Relaxed structures: NbP

Biaxial strain was applied to NbP in the (0001) plane. Positive strain is tensile. The atoms and the rest of the lattice relaxed, so that the only stress is the imposed one.

NbP (P-6m2), +0.5% biaxial strain in the (0001) plane, relaxed in PBEsol (Quantum ESPRESSO):
{"group": "P-6m2", "cell": {"a": 3.307, "c": 3.308}, "sites": [["Nb", "1a", 0, 0, 0], ["P", "1d", "1/3", "2/3", 0.5]]}

NbP (P-6m2), +1% biaxial strain in the (0001) plane, relaxed in PBEsol (Quantum ESPRESSO):
{"group": "P-6m2", "cell": {"a": 3.324, "c": 3.296}, "sites": [["Nb", "1a", 0, 0, 0], ["P", "1d", "1/3", "2/3", 0.5]]}
